Relaxed structures: CdMnSe2

In CdMnSe2, every Se atom was replaced by S or Te. Each began in the structure of CdMnSe2, and the atoms and the lattice relaxed within its symmetry.

CdMnSe2 (P3m1), spin-polarized, relaxed in PBE (VASP):
{"group": "P3m1", "cell": {"a": 4.295, "c": 6.955}, "sites": [["Cd", "1b", "1/3", "2/3", 0.504], ["Mn", "1a", 0, 0, 0.9962], ["Se", "1a", 0, 0, 0.3615], ["Se", "1b", "1/3", "2/3", 0.8901]]}

CdMnS2 (P3m1), spin-polarized, not the ground state, relaxed in PBE (VASP):
{"group": "P3m1", "cell": {"a": 4.096, "c": 6.636}, "sites": [["Cd", "1b", "1/3", "2/3", 0.504], ["Mn", "1a", 0, 0, 0.9972], ["S", "1a", 0, 0, 0.36], ["S", "1b", "1/3", "2/3", 0.8905]]}

CdMnS2 (P3m1), held on the lattice of CdMnSe2, spin-polarized, relaxed in PBE (VASP):
{"group": "P3m1", "cell": {"a": 4.295, "c": 6.955}, "sites": [["Cd", "1b", "1/3", "2/3", 0.501], ["Mn", "1a", 0, 0, 0.0001], ["S", "1a", 0, 0, 0.3619], ["S", "1b", "1/3", "2/3", 0.8887]]}
